Relaxed structures: Zr3Si2

The outermost plane of Si on both faces of a (100) film of Zr3Si2 was replaced by C, Ga or As. The film has 15 atoms in its cell. They relaxed, at the in-plane lattice that an earlier step gave it.

A (100) film of Zr3Si2, about 11 Å thick, relaxed in PBE (GPAW):
15
Lattice="7.1114 0 0 0 3.6955 0 0 0 22.589" pbc="T T F"
Zr 4.767 1.848 6.65
Si 2.779 0 6.902
Zr 0.028 0 7.71
Si 4.468 0 8.634
Zr 2.327 1.848 8.975
Zr 5.901 1.848 10.053
Si 0.87 0 10.413
Zr 3.556 0 11.294
Si 6.242 0 12.176
Zr 1.21 1.848 12.536
Zr 4.785 1.848 13.614
Si 2.643 0 13.955
Zr 7.084 0 14.879
Si 4.332 0 15.687
Zr 2.344 1.848 15.939

A (100) film of Zr3Si2, about 11 Å thick, relaxed in LDA (SIESTA):
15
Lattice="7.1114 0 0 0 3.6955 0 0 0 22.589" pbc="T T F"
Zr 4.779 1.848 6.77
Si 2.807 0 6.986
Zr 0.035 0 7.787
Si 4.482 0 8.704
Zr 2.329 1.848 9.029
Zr 5.911 1.848 10.074
Si 0.872 0 10.428
Zr 3.556 0 11.294
Si 6.24 0 12.161
Zr 1.2 1.848 12.515
Zr 4.782 1.848 13.56
Si 2.63 0 13.884
Zr 7.077 0 14.802
Si 4.305 0 15.603
Zr 2.332 1.848 15.819

A (100) film of Zr3Si2, about 11 Å thick, with C for the outermost Si, relaxed in PBE (GPAW):
15
Lattice="7.1114 0 0 0 3.6955 0 0 0 22.2895" pbc="T T F"
Zr 4.282 1.848 6.581
C 3.015 0 7.216
Zr 0.134 0 7.554
Si 4.476 0 8.528
Zr 2.317 1.848 8.833
Zr 5.901 1.848 9.87
Si 0.867 0 10.272
Zr 3.556 0 11.145
Si 6.245 0 12.017
Zr 1.211 1.848 12.42
Zr 4.794 1.848 13.457
Si 2.635 0 13.761
Zr 6.977 0 14.735
C 4.097 0 15.074
Zr 2.83 1.848 15.708

A (100) film of Zr3Si2, about 11 Å thick, with C for the outermost Si, relaxed in LDA (SIESTA):
15
Lattice="7.1114 0 0 0 3.6955 0 0 0 22.2895" pbc="T T F"
Zr 4.299 1.848 6.692
C 3.042 0 7.296
Zr 0.143 0 7.635
Si 4.493 0 8.596
Zr 2.319 1.848 8.882
Zr 5.912 1.848 9.89
Si 0.871 0 10.289
Zr 3.556 0 11.145
Si 6.241 0 12.001
Zr 1.199 1.848 12.4
Zr 4.793 1.848 13.407
Si 2.618 0 13.694
Zr 6.969 0 14.654
C 4.07 0 14.994
Zr 2.812 1.848 15.598

A (100) film of Zr3Si2, about 11 Å thick, with Ga for the outermost Si, relaxed in PBE (GPAW):
15
Lattice="7.1114 0 0 0 3.6955 0 0 0 22.2895" pbc="T T F"
Ga 2.738 0 6.515
Zr 4.859 1.848 6.492
Zr 7.109 0 7.586
Si 4.453 0 8.468
Zr 2.326 1.848 8.826
Zr 5.894 1.848 9.906
Si 0.875 0 10.259
Zr 3.556 0 11.145
Si 6.237 0 12.03
Zr 1.218 1.848 12.384
Zr 4.786 1.848 13.464
Si 2.658 0 13.822
Zr 0.002 0 14.703
Ga 4.373 0 15.774
Zr 2.252 1.848 15.797

A (100) film of Zr3Si2, about 11 Å thick, with Ga for the outermost Si, relaxed in LDA (SIESTA):
15
Lattice="7.1114 0 0 0 3.6955 0 0 0 22.2895" pbc="T T F"
Zr 4.857 1.848 6.617
Ga 2.781 0 6.667
Zr 0.006 0 7.652
Si 4.47 0 8.543
Zr 2.332 1.848 8.886
Zr 5.909 1.848 9.928
Si 0.875 0 10.274
Zr 3.556 0 11.145
Si 6.236 0 12.015
Zr 1.202 1.848 12.361
Zr 4.78 1.848 13.404
Si 2.642 0 13.746
Zr 7.105 0 14.638
Ga 4.331 0 15.622
Zr 2.255 1.848 15.673

A (100) film of Zr3Si2, about 11 Å thick, with As for the outermost Si, relaxed in PBE (GPAW):
15
Lattice="7.1114 0 0 0 3.6955 0 0 0 22.2895" pbc="T T F"
Zr 4.722 1.848 6.533
As 2.621 0 6.654
Zr 7.099 0 7.535
Si 4.461 0 8.506
Zr 2.342 1.848 8.843
Zr 5.891 1.848 9.909
Si 0.869 0 10.249
Zr 3.556 0 11.145
Si 6.243 0 12.041
Zr 1.22 1.848 12.381
Zr 4.769 1.848 13.447
Si 2.651 0 13.784
Zr 0.012 0 14.754
As 4.49 0 15.636
Zr 2.389 1.848 15.757

A (100) film of Zr3Si2, about 11 Å thick, with As for the outermost Si, relaxed in LDA (SIESTA):
15
Lattice="7.1114 0 0 0 3.6955 0 0 0 22.2895" pbc="T T F"
Zr 4.732 1.848 6.649
As 2.645 0 6.751
Zr 7.108 0 7.606
Si 4.475 0 8.574
Zr 2.346 1.848 8.902
Zr 5.899 1.848 9.928
Si 0.868 0 10.263
Zr 3.556 0 11.145
Si 6.244 0 12.026
Zr 1.212 1.848 12.362
Zr 4.766 1.848 13.388
Si 2.636 0 13.716
Zr 0.004 0 14.684
As 4.466 0 15.539
Zr 2.379 1.848 15.64
